Computed properties of LaScTaNbO8 (P2)

LaScTaNbO8 was built from Lu2TaNbO8 (P2; itself made from LuTaO4 by substitution) by replacing 50% of the Lu by La in an ordered pattern, then replacing Lu by Sc.

We optimised the atoms and lattice with plane-wave r2SCAN in VASP, keeping the symmetry. We then ran the hybrid HSE06 (VASP) on the result. For comparison we relaxed it with PBEsol (VASP) and the machine-learned potential MACE-MPA-0.

Computing times, on virtual CPUs of a shared Intel Xeon server
Method | k-points | One run
r2SCAN (VASP) | 6×5×6 | 4.5 min on 4 CPUs
PBEsol (VASP) | 6×5×6 | 5 min on 2 CPUs
MS2 (VASP) | 6×5×6 | 9.5 min on 2 CPUs
HSE06 (VASP) | 3×3×3 | 4.9 min on 12 CPUs
MACE-MPA-0 | n/a | under 1 s on 1 CPU
One run is the wall time to compute the 12-atom cell from scratch, at fixed geometry with those k-points, plus any analysis of its bands, orbitals and charges, which differs between methods.

The crystal is monoclinic (P2). Its primitive cell in POSCAR format:
LaScTaNbO8
1.0
-0.4672 5.0874 0
0 0 5.7208
5.2697 0.1165 0
O Nb La Sc Ta
8 1 1 1 1
Direct
0.6854 0.416 0.7144
0.3146 0.416 0.2856
0.2569 0.595 0.7801
0.7431 0.595 0.2199
0.2457 0.8808 0.3334
0.7543 0.8808 0.6666
0.7546 0.0986 0.124
0.2454 0.0986 0.876
0.5 0.3115 0
0 0.2237 0.5
0 0.7985 0
0.5 0.6855 0.5

La has 8 O at 2.31 to 2.85 Å; Sc has 6 O at 2.14 to 2.25 Å; Ta has 6 O at 1.88 to 2.10 Å.

At 0 K, MACE-MPA-0 finds almost no stiffness against one strain.

Property | r2SCAN | HSE06 | PBEsol | MACE-MPA-0
Band gap (eV) | 4.02 | 5.09 | 3.53 | n/a
Formation energy (eV/atom) | −3.443 | n/a | −3.224 | −3.272
Volume per atom (Å³) | 12.81 | n/a | 12.58 | 13.18
Harmonic-mean electron mass (m_e) | 2.109 | n/a | 2.037 | n/a

In r2SCAN the gap is indirect; the valence edge is mainly O p; the conduction edge is mainly Nb d.